Relaxed structures: CaPbTl2Se2Br2

Shear strain was applied to CaPbTl2Se2Br2 between [0001] and [11-20]. The strain is the decrease of the right angle between them, in hundredths of a radian. Only the atoms relaxed in the strained cells.

CaPbTl2Se2Br2 (R3m), relaxed in r2SCAN+rVV10 (VASP):
{"group": "R3m", "cell": {"a": 4.286, "c": 47.851}, "sites": [["Br", "3a", 0, 0, 0.3893], ["Br", "3a", 0, 0, 0.8933], ["Ca", "3a", 0, 0, 0.5962], ["Pb", "3a", 0, 0, 0.0961], ["Se", "3a", 0, 0, 0.2942], ["Se", "3a", 0, 0, 0.7979], ["Tl", "3a", 0, 0, 0.0015], ["Tl", "3a", 0, 0, 0.5043]]}

CaPbTl2Se2Br2 (R3m), relaxed in rev-vdW-DF2 (VASP):
{"group": "R3m", "cell": {"a": 4.303, "c": 47.914}, "sites": [["Br", "3a", 0, 0, 0.1065], ["Br", "3a", 0, 0, 0.6108], ["Ca", "3a", 0, 0, 0.4038], ["Pb", "3a", 0, 0, 0.9039], ["Se", "3a", 0, 0, 0.202], ["Se", "3a", 0, 0, 0.706], ["Tl", "3a", 0, 0, 0.4955], ["Tl", "3a", 0, 0, 0.9986]]}

CaPbTl2Se2Br2 (R3m), +3.6% shear strain between [0001] and [11-20], relaxed in r2SCAN+rVV10 (VASP):
8
Lattice="0.0387 2.1434 -3.7125 0.0773 4.2868 0 15.9088 -1.857 -1.2375" pbc="T T T"
Pb 4.635 2.244 -3.712
Se 14.113 2.382 -3.712
Ca 12.576 0.254 -2.473
Br 2.759 4.39 -2.47
Tl 8.253 4.369 -2.483
Se 6.316 2.221 -1.238
Br 10.885 2.397 -1.23
Tl 0.148 4.242 -0.006

CaPbTl2Se2Br2 (R3m), +3.6% shear strain between [0001] and [11-20], relaxed in rev-vdW-DF2 (VASP):
8
Lattice="0.0387 2.1516 -3.7267 0.0775 4.3033 0 15.9323 -1.8641 -1.2422" pbc="T T T"
Pb 4.642 2.255 -3.726
Se 14.123 2.39 -3.728
Ca 12.597 0.254 -2.484
Br 2.758 4.41 -2.479
Tl 8.273 4.384 -2.49
Se 6.331 2.231 -1.242
Br 10.91 2.405 -1.236
Tl 0.141 4.256 -0.007
